Relaxed structures: La3ScIn2

Films of La3ScIn2 with (10-10) faces were cut to different thicknesses. Each has the bulk's composition, and bare surfaces. The in-plane lattice was held at the bulk's, and all atoms relaxed.

La3ScIn2 (P-3m1), relaxed in PBE (Quantum ESPRESSO):
{"group": "P-3m1", "cell": {"a": 5.553, "c": 6.946}, "sites": [["In", "2d", "1/3", "2/3", 0.2522], ["La", "1b", 0, 0, 0.5], ["La", "2d", "1/3", "2/3", 0.7686], ["Sc", "1a", 0, 0, 0]]}

The (10-10) surface of La3ScIn2 (P-3m1), 4.8 Å film, relaxed in PBE (Quantum ESPRESSO):
6
Lattice="5.5533 0 0 0 6.946 0 0 0 16.2019" pbc="T T F"
La 0 5.828 6.384
In 0 2.151 6.78
Sc 2.777 0 8.101
La 2.777 3.473 8.101
In 0 4.795 9.422
La 0 1.118 9.818

The (10-10) surface of La3ScIn2 (P-3m1), 9.6 Å film, relaxed in PBE (Quantum ESPRESSO):
12
Lattice="5.5533 0 0 0 6.946 0 0 0 21.0048" pbc="T T F"
In 0 1.891 6.581
La 0 5.544 6.573
La 2.777 3.404 7.844
Sc 2.777 0.004 8.284
In 0 5.354 9.712
La 0 1.799 9.752
In 2.777 1.592 11.293
La 2.777 5.147 11.253
Sc 0 6.942 12.721
La 0 3.542 13.161
La 2.777 1.402 14.432
In 2.777 5.055 14.424

The (10-10) surface of La3ScIn2 (P-3m1), 14.4 Å film, relaxed in PBE (Quantum ESPRESSO):
18
Lattice="5.5533 0 0 0 6.946 0 0 0 25.8077" pbc="T T F"
In 0 1.956 6.592
La 0 5.61 6.583
La 2.777 3.468 7.911
Sc 2.777 0.062 8.156
In 0 5.195 9.719
La 0 1.633 9.754
In 2.777 1.723 11.308
La 2.777 5.304 11.301
Sc 0 0 12.904
La 0 3.473 12.904
La 2.777 1.642 14.507
In 2.777 5.223 14.5
In 0 1.751 16.089
La 0 5.313 16.053
Sc 2.777 6.884 17.651
La 2.777 3.478 17.897
La 0 1.336 19.225
In 0 4.99 19.216

The (10-10) surface of La3ScIn2 (P-3m1), 19.2 Å film, relaxed in PBE (Quantum ESPRESSO):
24
Lattice="5.5533 0 0 0 6.946 0 0 0 30.6106" pbc="T T F"
In 0 1.825 6.482
La 0 5.475 6.489
La 2.777 3.324 7.787
Sc 2.777 6.864 8.24
In 0 5.267 9.63
La 0 1.736 9.652
La 2.777 5.089 11.225
In 2.777 1.53 11.268
Sc 0 6.885 12.453
La 0 3.408 12.976
In 2.777 4.801 14.45
La 2.777 1.231 14.511
La 0 5.715 16.1
In 0 2.145 16.161
La 2.777 3.538 17.635
Sc 2.777 0.061 18.158
In 0 5.416 19.343
La 0 1.857 19.385
In 2.777 1.679 20.981
La 2.777 5.21 20.958
Sc 0 0.082 22.37
La 0 3.622 22.824
La 2.777 1.471 24.121
In 2.777 5.121 24.129
